Relaxed structures from a DFT study of W on Dy's site in Dy2O3 (Ia-3)

They can include metastable forms and reference structures, such as a clean host or a free molecule. Learned potentials proposed many of the starting structures, and made any amorphous part.

A periodic cell (Dy31O48W, charge -1, net moment 2 μB), relaxed in HSE06:
80
Lattice="0 0 -10.5989 0 10.5989 0 10.5989 0 0" pbc="T T T"
Dy 7.966 2.285 -10.594
W 0.105 0.106 -10.495
Dy 2.536 2.904 -10.494
O 3.917 1.388 -9.62
O 6.804 3.934 -9.561
O 1.497 6.69 -9.573
O 9.206 9.303 -9.621
O 9.536 1.451 -9.271
O 0.98 3.918 -9.214
O 6.341 6.824 -9.24
O 4.222 9.123 -9.246
O 6.69 1.027 -9.103
O 3.91 4.25 -9.084
O 9.214 6.385 -9.113
O 1.329 9.537 -9.15
Dy 5.312 2.65 -8.306
Dy 0.006 7.967 -8.316
Dy 2.903 0.107 -8.064
Dy 2.294 5.312 -7.952
Dy 7.618 5.305 -7.956
Dy 8.322 10.582 -7.981
Dy 0.106 2.537 -7.697
Dy 5.263 7.973 -7.621
O 9.249 4.239 -6.834
O 3.922 6.355 -6.796
O 6.668 9.551 -6.818
O 1.387 0.981 -6.683
O 4.249 1.517 -6.69
O 6.354 3.806 -6.678
O 1.039 6.804 -6.667
O 9.548 9.084 -6.675
O 9.122 1.355 -6.378
O 1.516 3.911 -6.351
O 6.787 6.673 -6.351
O 3.765 9.251 -6.362
Dy 5.284 0.002 -5.326
Dy 2.649 2.294 -5.289
Dy 7.972 2.979 -5.337
Dy 0.001 5.276 -5.316
Dy 5.292 5.293 -5.308
Dy 2.644 7.619 -5.296
Dy 7.94 8.285 -5.306
Dy 10.589 10.587 -5.281
O 6.823 1.361 -4.259
O 9.104 6.669 -4.258
O 3.804 3.923 -4.246
O 1.487 9.215 -4.216
O 1.027 1.498 -3.91
O 9.55 3.783 -3.932
O 4.249 6.787 -3.928
O 6.342 9.105 -3.932
O 3.933 1.04 -3.797
O 6.672 4.25 -3.814
O 1.36 6.342 -3.777
O 9.219 9.536 -3.798
Dy 5.304 2.645 -2.982
Dy 10.589 7.97 -2.956
Dy 8.283 5.295 -2.66
Dy 2.284 0.006 -2.634
Dy 2.979 5.264 -2.627
Dy 7.644 10.59 -2.631
Dy 10.581 2.62 -2.279
Dy 5.293 7.941 -2.316
O 1.354 4.223 -1.478
O 6.668 6.343 -1.496
O 3.925 9.549 -1.516
O 9.302 0.98 -1.394
O 6.384 1.488 -1.386
O 4.238 3.766 -1.351
O 9.536 6.803 -1.381
O 0.979 9.207 -1.298
O 1.45 1.33 -1.064
O 9.084 3.926 -1.052
O 6.803 9.22 -1.065
O 3.782 6.669 -1.05
Dy 5.274 5.285 0
Dy 10.587 5.32 -0.011
Dy 7.969 7.645 -0.011
Dy 2.619 8.322 -0.019
Dy 5.319 10.59 -0.013

A periodic cell (Dy31O48W, charge +3), relaxed in DD-RSH-CAM:
80
Lattice="0 0 -10.5989 0 10.5989 0 10.5989 0 0" pbc="T T T"
Dy 7.933 2.293 -10.576
Dy 2.668 3.006 -10.539
O 9.314 9.38 -9.859
O 3.834 1.38 -9.564
O 6.828 3.914 -9.566
O 1.489 6.74 -9.562
O 9.856 1.284 -9.383
O 1.217 9.856 -9.318
O 1.037 3.836 -9.221
O 6.351 6.817 -9.248
O 4.155 9.105 -9.237
O 6.739 1.039 -9.11
O 3.921 4.247 -9.1
O 9.233 6.441 -9.108
Dy 5.325 2.663 -8.283
Dy 0.024 7.934 -8.307
Dy 3.005 0.062 -7.931
Dy 2.317 5.327 -7.938
Dy 7.616 5.325 -7.946
Dy 8.304 10.572 -7.937
Dy 0.062 2.67 -7.595
Dy 5.272 7.944 -7.62
O 1.379 1.038 -6.766
O 9.245 4.246 -6.821
O 3.913 6.359 -6.782
O 6.683 9.563 -6.831
O 4.246 1.501 -6.679
O 6.358 3.818 -6.687
O 1.034 6.829 -6.686
O 9.558 9.108 -6.742
O 9.103 1.364 -6.445
O 1.5 3.922 -6.354
O 6.779 6.684 -6.362
O 3.779 9.245 -6.355
Dy -0.001 0 -5.302
Dy 2.662 2.318 -5.275
Dy 7.943 2.982 -5.327
Dy 5.298 5.299 -5.302
Dy 10.597 5.299 -5.303
Dy 2.654 7.617 -5.276
Dy 7.934 8.279 -5.33
Dy 5.297 10.598 -5.302
O 6.816 1.352 -4.25
O 3.817 3.914 -4.242
O 9.096 6.676 -4.25
O 1.492 9.234 -4.159
O 1.038 1.491 -3.86
O 9.563 3.77 -3.918
O 4.239 6.78 -3.917
O 6.35 9.097 -3.925
O 3.914 1.036 -3.773
O 6.683 4.239 -3.821
O 1.351 6.352 -3.784
O 9.217 9.56 -3.838
Dy 5.324 2.655 -2.984
Dy 10.535 7.928 -3.008
Dy 2.293 0.025 -2.669
Dy 2.98 5.274 -2.658
Dy 8.279 5.272 -2.666
Dy 7.591 10.536 -2.672
Dy 10.571 2.665 -2.296
Dy 5.27 7.936 -2.321
O 1.363 4.156 -1.497
O 6.675 6.351 -1.504
O 3.857 9.56 -1.493
O 6.441 1.494 -1.367
O 4.245 3.781 -1.355
O 9.559 6.763 -1.383
O 9.38 0.74 -1.287
O 0.741 9.315 -1.22
O 9.106 3.858 -1.042
O 3.769 6.683 -1.038
O 6.762 9.218 -1.041
O 1.282 1.217 -0.744
Dy 7.927 7.593 -0.065
Dy 5.299 -0.001 -0.003
W 10.597 0 -0.002
Dy -0.001 5.299 -0.003
Dy 5.298 5.299 -0.002
Dy 2.664 8.304 -0.028

A periodic cell (Dy31O48W, charge +2, net moment 1 μB), relaxed in DD-RSH-CAM:
80
Lattice="0 0 -10.5989 0 10.5989 0 10.5989 0 0" pbc="T T T"
Dy 7.95 2.285 -10.574
Dy 2.646 2.99 -10.553
O 9.278 9.36 -9.765
O 3.826 1.379 -9.565
O 6.82 3.92 -9.56
O 1.491 6.726 -9.56
O 9.76 1.319 -9.358
O 1.233 9.777 -9.29
O 1.033 3.833 -9.225
O 6.352 6.822 -9.245
O 4.169 9.107 -9.236
O 6.716 1.043 -9.104
O 3.916 4.249 -9.106
O 9.23 6.425 -9.106
Dy 5.314 2.663 -8.285
Dy 0.018 7.956 -8.319
Dy 8.312 10.576 -7.955
Dy 2.985 0.053 -7.95
Dy 2.311 5.32 -7.941
Dy 7.612 5.323 -7.948
Dy 0.045 2.653 -7.613
Dy 5.275 7.95 -7.618
O 1.372 1.038 -6.772
O 9.239 4.245 -6.821
O 3.914 6.359 -6.787
O 6.677 9.561 -6.824
O 4.242 1.497 -6.682
O 6.352 3.817 -6.682
O 1.037 6.827 -6.684
O 9.556 9.106 -6.721
O 9.101 1.368 -6.426
O 1.492 3.923 -6.355
O 6.781 6.683 -6.357
O 3.776 9.246 -6.358
Dy 5.295 0.003 -5.301
Dy 10.595 0.003 -5.301
Dy 2.656 2.318 -5.284
Dy 7.944 2.985 -5.322
Dy 5.295 5.302 -5.301
Dy 10.595 5.303 -5.302
Dy 2.648 7.619 -5.28
Dy 7.936 8.287 -5.32
O 6.816 1.358 -4.245
O 3.81 3.921 -4.245
O 9.099 6.682 -4.247
O 1.49 9.237 -4.178
O 1.037 1.499 -3.881
O 9.555 3.779 -3.919
O 4.24 6.788 -3.921
O 6.351 9.106 -3.921
O 3.914 1.044 -3.778
O 6.677 4.246 -3.816
O 1.352 6.358 -3.782
O 9.219 9.565 -3.83
Dy 5.317 2.654 -2.985
Dy 10.549 7.952 -2.989
Dy 2.98 5.283 -2.654
Dy 8.28 5.283 -2.661
Dy 7.607 10.553 -2.652
Dy 2.279 0.027 -2.648
Dy 10.572 2.648 -2.284
Dy 5.277 7.942 -2.317
O 1.361 4.178 -1.497
O 6.676 6.356 -1.497
O 3.876 9.562 -1.498
O 6.422 1.497 -1.367
O 4.239 3.782 -1.357
O 9.558 6.772 -1.378
O 9.358 0.829 -1.312
O 0.831 9.287 -1.244
O 9.101 3.88 -1.042
O 3.772 6.685 -1.042
O 6.766 9.225 -1.039
O 1.313 1.245 -0.837
Dy 5.296 0.002 -0.002
W 10.595 0.003 -0.001
Dy 5.296 5.302 -0.002
Dy 10.596 5.303 -0.002
Dy 7.946 7.615 -0.048
Dy 2.641 8.319 -0.03

A periodic cell (Dy31O48W, charge +1, net moment 2 μB), relaxed in DD-RSH-CAM:
80
Lattice="0 0 -10.5989 0 10.5989 0 10.5989 0 0" pbc="T T T"
Dy 7.962 2.282 -10.57
Dy 2.636 2.979 -10.562
O 9.236 9.347 -9.731
O 3.824 1.377 -9.562
O 6.813 3.925 -9.552
O 1.497 6.707 -9.56
O 9.665 1.387 -9.307
O 1.283 9.722 -9.271
O 1.038 3.829 -9.225
O 6.356 6.819 -9.244
O 4.194 9.107 -9.235
O 6.695 1.042 -9.099
O 3.919 4.247 -9.107
O 9.235 6.413 -9.106
Dy 5.309 2.658 -8.286
Dy 0.025 7.978 -8.338
Dy 2.978 0.037 -7.963
Dy 7.615 5.319 -7.952
Dy 8.325 10.591 -7.97
Dy 2.31 5.311 -7.946
Dy 0.024 2.635 -7.628
Dy 5.283 7.954 -7.62
O 1.372 1.038 -6.776
O 9.237 4.245 -6.817
O 3.92 6.353 -6.793
O 6.678 9.557 -6.82
O 4.244 1.496 -6.678
O 6.354 3.811 -6.678
O 1.038 6.822 -6.69
O 9.561 9.105 -6.719
O 9.102 1.367 -6.392
O 1.494 3.922 -6.352
O 6.787 6.679 -6.355
O 3.78 9.24 -6.361
Dy 5.297 -0.001 -5.301
Dy 10.597 0.001 -5.301
Dy 2.652 2.309 -5.286
Dy 7.951 2.984 -5.313
Dy 5.297 5.298 -5.303
Dy 10.597 5.3 -5.303
Dy 2.647 7.614 -5.289
Dy 7.946 8.29 -5.32
O 9.101 6.677 -4.25
O 6.815 1.358 -4.244
O 3.808 3.919 -4.247
O 1.493 9.231 -4.214
O 1.037 1.495 -3.884
O 9.559 3.777 -3.915
O 4.244 6.786 -3.926
O 6.354 9.101 -3.925
O 3.918 1.042 -3.782
O 6.676 4.247 -3.812
O 1.359 6.352 -3.788
O 9.224 9.558 -3.827
Dy 5.316 2.646 -2.985
Dy 10.575 7.962 -2.975
Dy 2.981 5.282 -2.651
Dy 8.287 5.285 -2.658
Dy 2.271 0.005 -2.634
Dy 7.619 10.563 -2.642
Dy 10.568 2.62 -2.267
Dy 5.285 7.941 -2.318
O 1.362 4.183 -1.499
O 6.678 6.352 -1.498
O 3.902 9.559 -1.503
O 6.401 1.49 -1.368
O 4.239 3.778 -1.361
O 9.557 6.771 -1.379
O 9.314 0.876 -1.333
O 0.93 9.211 -1.297
O 3.784 6.673 -1.05
O 9.101 3.892 -1.041
O 6.774 9.221 -1.043
O 1.361 1.252 -0.873
W -0.001 0 -0.002
Dy 0 5.3 -0.004
Dy 5.298 5.298 -0.003
Dy 7.96 7.621 -0.039
Dy 2.633 8.315 -0.036
Dy 5.299 10.597 -0.001

A periodic cell (Dy31O48W, net moment 3 μB), relaxed in DD-RSH-CAM:
80
Lattice="0 0 -10.5989 0 10.5989 0 10.5989 0 0" pbc="T T T"
Dy 7.98 2.273 -10.584
Dy 2.628 2.967 -10.592
O 3.816 1.375 -9.554
O 6.808 3.921 -9.558
O 1.496 6.689 -9.562
O 9.18 9.279 -9.631
O 9.627 1.417 -9.282
O 1.045 3.817 -9.226
O 6.351 6.811 -9.237
O 4.223 9.106 -9.236
O 1.318 9.628 -9.184
O 6.687 1.038 -9.105
O 3.921 4.245 -9.105
O 9.231 6.374 -9.108
Dy 5.311 2.651 -8.293
Dy 0.014 7.981 -8.329
Dy 2.966 0.01 -7.97
Dy 2.308 5.31 -7.951
Dy 7.614 5.307 -7.96
Dy 8.325 10.584 -7.983
Dy 0.007 2.63 -7.635
Dy 5.288 7.956 -7.618
O 1.373 1.047 -6.784
O 9.233 4.247 -6.813
O 3.923 6.351 -6.794
O 6.676 9.554 -6.812
O 4.245 1.497 -6.679
O 6.351 3.807 -6.676
O 1.043 6.808 -6.68
O 9.558 9.101 -6.691
O 9.105 1.366 -6.376
O 1.495 3.922 -6.356
O 6.791 6.674 -6.355
O 3.787 9.235 -6.355
Dy -0.001 -0.001 -5.302
Dy 5.298 0 -5.302
Dy 2.65 2.308 -5.291
Dy 7.955 2.983 -5.311
Dy 5.299 5.3 -5.301
Dy 10.598 5.299 -5.302
Dy 2.64 7.616 -5.293
Dy 7.946 8.29 -5.312
O 6.81 1.364 -4.248
O 3.806 3.924 -4.249
O 9.102 6.676 -4.249
O 1.492 9.232 -4.227
O 1.038 1.497 -3.912
O 9.553 3.789 -3.923
O 4.245 6.791 -3.928
O 6.351 9.102 -3.925
O 3.92 1.044 -3.792
O 6.673 4.246 -3.809
O 1.363 6.352 -3.791
O 9.223 9.552 -3.82
Dy 5.307 2.642 -2.985
Dy 10.588 7.968 -2.969
Dy 8.289 5.289 -2.654
Dy 2.272 0.015 -2.62
Dy 2.983 5.29 -2.644
Dy 7.63 10.587 -2.633
Dy 10.583 2.617 -2.275
Dy 5.287 7.947 -2.311
O 1.365 4.225 -1.495
O 6.675 6.353 -1.499
O 3.909 9.559 -1.5
O 9.278 0.971 -1.42
O 6.374 1.492 -1.368
O 4.245 3.787 -1.366
O 9.552 6.781 -1.378
O 0.969 9.181 -1.322
O 1.416 1.319 -0.973
O 9.1 3.91 -1.043
O 3.788 6.677 -1.046
O 6.78 9.223 -1.049
Dy 5.298 0 -0.003
W 10.598 -0.001 -0.003
Dy 5.298 5.299 -0.002
Dy 10.597 5.299 -0.002
Dy 7.968 7.631 -0.013
Dy 2.616 8.325 -0.019

A periodic cell (Dy31O48W, charge -1, net moment 2 μB), relaxed in DD-RSH-CAM:
80
Lattice="0 0 -10.5989 0 10.5989 0 10.5989 0 0" pbc="T T T"
Dy 7.976 2.282 -10.588
W 0.056 0.056 -10.545
Dy 2.544 2.916 -10.481
O 3.939 1.387 -9.638
O 6.806 3.933 -9.561
O 1.498 6.706 -9.567
O 9.195 9.295 -9.625
O 9.57 1.431 -9.277
O 0.962 3.94 -9.214
O 6.338 6.82 -9.241
O 4.222 9.126 -9.244
O 1.323 9.571 -9.17
O 6.705 1.034 -9.102
O 3.91 4.258 -9.086
O 9.216 6.396 -9.116
Dy 5.311 2.652 -8.311
Dy 0.011 7.977 -8.319
Dy 2.915 0.12 -8.056
Dy 7.621 5.309 -7.959
Dy 8.328 10.586 -7.976
Dy 2.289 5.312 -7.948
Dy 0.119 2.545 -7.685
Dy 5.261 7.974 -7.622
O 9.245 4.245 -6.829
O 3.918 6.359 -6.79
O 6.671 9.549 -6.817
O 1.386 0.963 -6.661
O 4.258 1.514 -6.69
O 6.357 3.811 -6.682
O 1.038 6.807 -6.668
O 9.55 9.09 -6.677
O 9.125 1.357 -6.378
O 6.78 6.673 -6.355
O 3.771 9.246 -6.356
O 1.514 3.911 -6.343
Dy 5.282 -0.001 -5.326
Dy 2.652 2.29 -5.289
Dy 7.974 2.979 -5.339
Dy 5.29 5.29 -5.311
Dy 10.597 5.275 -5.318
Dy 2.641 7.622 -5.292
Dy 7.938 8.282 -5.313
Dy 10.586 10.592 -5.271
O 6.819 1.36 -4.262
O 9.101 6.667 -4.258
O 3.81 3.919 -4.243
O 1.484 9.217 -4.204
O 1.033 1.498 -3.895
O 9.549 3.784 -3.929
O 4.246 6.781 -3.928
O 6.341 9.102 -3.934
O 3.932 1.04 -3.795
O 6.672 4.246 -3.82
O 1.359 6.339 -3.781
O 9.213 9.527 -3.801
Dy 5.308 2.642 -2.979
Dy 10.587 7.961 -2.962
Dy 8.281 5.288 -2.662
Dy 2.281 0.013 -2.624
Dy 2.978 5.262 -2.626
Dy 7.638 10.588 -2.639
Dy 10.586 2.625 -2.272
Dy 5.287 7.939 -2.319
O 1.356 4.223 -1.475
O 6.666 6.342 -1.499
O 3.923 9.551 -1.511
O 9.294 0.976 -1.405
O 6.395 1.485 -1.384
O 4.244 3.772 -1.355
O 9.526 6.8 -1.387
O 0.975 9.196 -1.306
O 3.783 6.672 -1.052
O 6.799 9.214 -1.074
O 1.431 1.324 -1.03
O 9.089 3.924 -1.05
Dy 5.274 5.283 -0.003
Dy 10.591 5.33 -0.014
Dy 7.96 7.64 -0.013
Dy 2.625 8.329 -0.015
Dy 5.329 10.587 -0.009
